Computed properties of Cu2Ru2AsSb (P4mm)

Cu2Ru2AsSb was derived from Cu2Fe2AsSb (P4mm; itself made from Cu2As by substitution) by replacing Fe by Ru.

PBE: plane-wave DFT (VASP), gave the structure
PET-OMat-S: machine-learned potential, relaxed for itself

Computing times, on virtual CPUs of a shared server
Method | k-points | One run
PBE (VASP) | 10×10×6 | 2.9 min on 1 CPU
PET-OMat-S | n/a | under 1 s on 1 CPU
One run is the wall time to compute the 6-atom cell from scratch, at fixed geometry with those k-points, plus any analysis of its bands, orbitals and charges, which differs between methods.

The density of states is a broadened average over interpolated bands, and can be 20% or more from the value at the Fermi level itself.

The crystal is tetragonal (P4mm). Its primitive cell in extended XYZ format, in Å:
6
Lattice="4.0979 0 0 0 4.0979 0 0 0 5.8824" pbc="T T T"
Ru 2.049 0 0.081
Ru 0 2.049 0.081
Cu 2.049 2.049 1.771
Cu 0 0 4.041
As 0 0 1.507
Sb 2.049 2.049 4.284

Method | Formation energy (eV/atom) | Volume per atom (Å³) | Bulk modulus (GPa) | Density of states at E_F (states/eV per atom)
PBE | −0.046 | 16.46 | n/a | 0.39
PET-OMat-S | −0.027 | 16.45 | 131 | n/a

It has no band gap in PBE, and the states at the Fermi level are mainly Ru d.

At 0 K, PET-OMat-S finds no imaginary vibration in a supercell of 48 atoms.